Relaxed structures: IrPdNi2Si2

In IrPdNi2Si2, one Si atom in 8 (next to 1 Ir, 4 Ni and 4 Pd) was replaced by Al, Ge or Bi. All runs used one cell of 24 atoms, in which the atoms and the lattice relaxed.

Al substituting for Si (next to 1 Ir, 4 Ni and 4 Pd) in IrPdNi2Si2 (P4mm), 1 in 8, relaxed in r2SCAN:
{"group": "I4mm", "cell": {"a": 6.988, "c": 12.203}, "sites": [["Al", "2a", 0, 0, 0.3723], ["Ir", "2a", 0, 0, 0.1713], ["Ir", "2a", 0, 0, 0.6787], ["Ir", "4b", 0, 0.5, 0.1815], ["Ni", "8d", 0, 0.25, 0.9991], ["Ni", "8d", 0, 0.2531, 0.5032], ["Pd", "8c", 0.2486, 0.2486, 0.8184], ["Si", "2a", 0, 0, 0.8752], ["Si", "4b", 0, 0.5, 0.3767], ["Si", "8c", 0.2494, 0.2494, 0.1241]]}

Al substituting for Si (next to 1 Ir, 4 Ni and 4 Pd) in IrPdNi2Si2 (P4mm), 1 in 8, relaxed in PBEsol:
{"group": "I4mm", "cell": {"a": 6.966, "c": 12.186}, "sites": [["Al", "2a", 0, 0, 0.3721], ["Ir", "2a", 0, 0, 0.1714], ["Ir", "2a", 0, 0, 0.6787], ["Ir", "4b", 0, 0.5, 0.1814], ["Ni", "8d", 0, 0.25, 0.9991], ["Ni", "8d", 0, 0.2529, 0.5032], ["Pd", "8c", 0.248, 0.248, 0.8184], ["Si", "2a", 0, 0, 0.8751], ["Si", "4b", 0, 0.5, 0.3765], ["Si", "8c", 0.2494, 0.2494, 0.1243]]}

Ge substituting for Si (next to 1 Ir, 4 Ni and 4 Pd) in IrPdNi2Si2 (P4mm), 1 in 8, relaxed in r2SCAN:
{"group": "I4mm", "cell": {"a": 7.011, "c": 12.155}, "sites": [["Ge", "2a", 0, 0, 0.3751], ["Ir", "2a", 0, 0, 0.1752], ["Ir", "2a", 0, 0, 0.6786], ["Ir", "4b", 0, 0.5, 0.1803], ["Ni", "8d", 0, 0.2499, 0.9996], ["Ni", "8d", 0, 0.2529, 0.5023], ["Pd", "8c", 0.2453, 0.2453, 0.818], ["Si", "2a", 0, 0, 0.8757], ["Si", "4b", 0, 0.5, 0.3761], ["Si", "8c", 0.2494, 0.2494, 0.124]]}

Ge substituting for Si (next to 1 Ir, 4 Ni and 4 Pd) in IrPdNi2Si2 (P4mm), 1 in 8, relaxed in PBEsol:
{"group": "I4mm", "cell": {"a": 6.984, "c": 12.145}, "sites": [["Ge", "2a", 0, 0, 0.3748], ["Ir", "2a", 0, 0, 0.1753], ["Ir", "2a", 0, 0, 0.6788], ["Ir", "4b", 0, 0.5, 0.1803], ["Ni", "8d", 0, 0.2499, 0.9996], ["Ni", "8d", 0, 0.2527, 0.5023], ["Pd", "8c", 0.2457, 0.2457, 0.818], ["Si", "2a", 0, 0, 0.8755], ["Si", "4b", 0, 0.5, 0.3758], ["Si", "8c", 0.2494, 0.2494, 0.1242]]}

Bi substituting for Si (next to 1 Ir, 4 Ni and 4 Pd) in IrPdNi2Si2 (P4mm), 1 in 8, relaxed in r2SCAN:
{"group": "I4mm", "cell": {"a": 7.089, "c": 12.344}, "sites": [["Bi", "2a", 0, 0, 0.371], ["Ir", "2a", 0, 0, 0.1607], ["Ir", "2a", 0, 0, 0.6747], ["Ir", "4b", 0, 0.5, 0.1824], ["Ni", "8d", 0, 0.2508, 0.9986], ["Ni", "8d", 0, 0.2609, 0.5096], ["Pd", "8c", 0.2318, 0.2318, 0.8153], ["Si", "2a", 0, 0, 0.8776], ["Si", "4b", 0, 0.5, 0.3767], ["Si", "8c", 0.248, 0.248, 0.1243]]}

Bi substituting for Si (next to 1 Ir, 4 Ni and 4 Pd) in IrPdNi2Si2 (P4mm), 1 in 8, relaxed in PBEsol:
{"group": "I4mm", "cell": {"a": 7.06, "c": 12.326}, "sites": [["Bi", "2a", 0, 0, 0.3704], ["Ir", "2a", 0, 0, 0.1607], ["Ir", "2a", 0, 0, 0.675], ["Ir", "4b", 0, 0.5, 0.1824], ["Ni", "8d", 0, 0.2509, 0.9985], ["Ni", "8d", 0, 0.2603, 0.5095], ["Pd", "8c", 0.2321, 0.2321, 0.8154], ["Si", "2a", 0, 0, 0.8773], ["Si", "4b", 0, 0.5, 0.3765], ["Si", "8c", 0.248, 0.248, 0.1246]]}
